Relaxed structures: Ga2NAs

Superlattices of Ga2NAs and In2NAs were built with (11-20) interfaces. Each has n planes of Ga and then n of In, and n was varied. Indices refer to the conventional cell of the ordered crystal (P3m1). Each stands free: its atoms and lattice relaxed, so the two kinds of layer share one in-plane lattice. The two pure crystals are given unstrained, in the same structure.

Ga2NAs (P3m1), relaxed in LAK (VASP):
{"group": "P3m1", "cell": {"a": 3.646, "c": 6.077}, "sites": [["As", "1b", "1/3", "2/3", 0.1298], ["Ga", "1a", 0, 0, 0.953], ["Ga", "1b", "1/3", "2/3", 0.5392], ["N", "1a", 0, 0, 0.628]]}

Ga2NAs (P3m1), relaxed in LDA (SIESTA):
{"group": "P3m1", "cell": {"a": 3.559, "c": 5.999}, "sites": [["As", "1b", "1/3", "2/3", 0.1334], ["Ga", "1a", 0, 0, 0.9496], ["Ga", "1b", "1/3", "2/3", 0.5416], ["N", "1a", 0, 0, 0.6254]]}

InGaNAs (Pm), 1 + 1 superlattice, relaxed in PBEsol (VASP):
{"group": "Pm", "cell": {"a": 6.32, "b": 3.67, "c": 6.49, "beta": 90.3}, "sites": [["As", "1a", 0.8851, 0, 0.0127], ["As", "1b", 0.8441, 0.5, 0.4796], ["Ga", "1b", 0.0538, 0.5, 0.1769], ["Ga", "1b", 0.4538, 0.5, 0.4946], ["In", "1a", 0.049, 0, 0.6601], ["In", "1a", 0.4627, 0, 0.0058], ["N", "1a", 0.3899, 0, 0.6461], ["N", "1b", 0.3615, 0.5, 0.1909]]}

InGaNAs (Pm), 1 + 1 superlattice, relaxed in LAK (VASP):
{"group": "Pm", "cell": {"a": 6.357, "b": 3.773, "c": 6.644, "beta": 90.05}, "sites": [["As", "1a", 0.8887, 0, 0.012], ["As", "1b", 0.849, 0.5, 0.4821], ["Ga", "1b", 0.0476, 0.5, 0.1758], ["Ga", "1b", 0.4595, 0.5, 0.4926], ["In", "1a", 0.045, 0, 0.6593], ["In", "1a", 0.4635, 0, 0.008], ["N", "1a", 0.3878, 0, 0.646], ["N", "1b", 0.359, 0.5, 0.1909]]}

InGaNAs (Pm), 1 + 1 superlattice, relaxed in LDA (SIESTA):
{"group": "Pm", "cell": {"a": 6.29, "b": 3.661, "c": 6.474, "beta": 90.24}, "sites": [["As", "1a", 0.885, 0, 0.0118], ["As", "1b", 0.8442, 0.5, 0.4806], ["Ga", "1b", 0.0521, 0.5, 0.177], ["Ga", "1b", 0.4545, 0.5, 0.4945], ["In", "1a", 0.049, 0, 0.6598], ["In", "1a", 0.4635, 0, 0.0059], ["N", "1a", 0.3903, 0, 0.6465], ["N", "1b", 0.3615, 0.5, 0.1906]]}

InGaNAs (Pc), 2 + 2 superlattice, relaxed in LDA (SIESTA):
{"group": "Pc", "cell": {"a": 6.241, "b": 7.476, "c": 6.383, "beta": 90.15}, "sites": [["As", "2a", 0.8506, 0.1032, 0.0121], ["As", "2a", 0.8818, 0.3591, 0.4779], ["Ga", "2a", 0.0543, 0.1108, 0.3237], ["Ga", "2a", 0.4534, 0.1161, 0.9991], ["In", "2a", 0.0432, 0.358, 0.8408], ["In", "2a", 0.463, 0.368, 0.5067], ["N", "2a", 0.365, 0.1026, 0.3166], ["N", "2a", 0.3886, 0.3533, 0.8564]]}

In2NAs (P3m1), relaxed in PBEsol (VASP):
{"group": "P3m1", "cell": {"a": 3.865, "c": 6.577}, "sites": [["As", "1b", "1/3", "2/3", 0.1365], ["In", "1a", 0, 0, 0.951], ["In", "1b", "1/3", "2/3", 0.5401], ["N", "1a", 0, 0, 0.6224]]}

In2NAs (P3m1), relaxed in LAK (VASP):
{"group": "P3m1", "cell": {"a": 3.959, "c": 6.641}, "sites": [["As", "1b", "1/3", "2/3", 0.133], ["In", "1a", 0, 0, 0.9548], ["In", "1b", "1/3", "2/3", 0.5374], ["N", "1a", 0, 0, 0.6248]]}

In2NAs (P3m1), relaxed in LDA (SIESTA):
{"group": "P3m1", "cell": {"a": 3.854, "c": 6.551}, "sites": [["As", "1b", "1/3", "2/3", 0.1366], ["In", "1a", 0, 0, 0.9516], ["In", "1b", "1/3", "2/3", 0.5396], ["N", "1a", 0, 0, 0.6222]]}
